Relaxed structures: LaLuO3

A uniaxial stress strained LaLuO3 along [0001]. Positive strain is tensile. Indices refer to the conventional cell of the ordered crystal (P3m1). The atoms and the rest of the lattice relaxed, so that the only stress is the imposed one.

LaLuO3 (P3m1), -1.6% uniaxial strain along [0001], relaxed in PBE (VASP) (doubtful):
{"group": "P3m1", "cell": {"a": 3.778, "c": 5.9}, "sites": [["La", "1a", 0, 0, 0.7753], ["Lu", "1c", "2/3", "1/3", 0.2676], ["O", "1a", 0, 0, 0.3262], ["O", "1b", "1/3", "2/3", 0.0025], ["O", "1c", "2/3", "1/3", 0.6284]]}

LaLuO3 (P3m1), -0.8% uniaxial strain along [0001], relaxed in PBE (VASP) (doubtful):
{"group": "P3m1", "cell": {"a": 3.771, "c": 5.948}, "sites": [["La", "1a", 0, 0, 0.7754], ["Lu", "1c", "2/3", "1/3", 0.2685], ["O", "1a", 0, 0, 0.3266], ["O", "1b", "1/3", "2/3", 0.002], ["O", "1c", "2/3", "1/3", 0.6276]]}

LaLuO3 (P3m1), +0.8% uniaxial strain along [0001], relaxed in PBE (VASP) (doubtful):
{"group": "P3m1", "cell": {"a": 3.757, "c": 6.044}, "sites": [["La", "1a", 0, 0, 0.7757], ["Lu", "1c", "2/3", "1/3", 0.2704], ["O", "1a", 0, 0, 0.3271], ["O", "1b", "1/3", "2/3", 0.0007], ["O", "1c", "2/3", "1/3", 0.6261]]}

LaLuO3 (P3m1), +1.6% uniaxial strain along [0001], relaxed in PBE (VASP) (doubtful):
{"group": "P3m1", "cell": {"a": 3.751, "c": 6.092}, "sites": [["La", "1a", 0, 0, 0.776], ["Lu", "1c", "2/3", "1/3", 0.2713], ["O", "1a", 0, 0, 0.3271], ["O", "1b", "1/3", "2/3", 0], ["O", "1c", "2/3", "1/3", 0.6255]]}

LaLuO3 (P3m1), +1.6% uniaxial strain along [0001], other dimensions held, relaxed in PBE (VASP) (doubtful):
{"group": "P3m1", "cell": {"a": 3.764, "c": 6.092}, "sites": [["La", "1a", 0, 0, 0.7764], ["Lu", "1c", "2/3", "1/3", 0.2721], ["O", "1a", 0, 0, 0.3266], ["O", "1b", "1/3", "2/3", 0.9991], ["O", "1c", "2/3", "1/3", 0.6258]]}
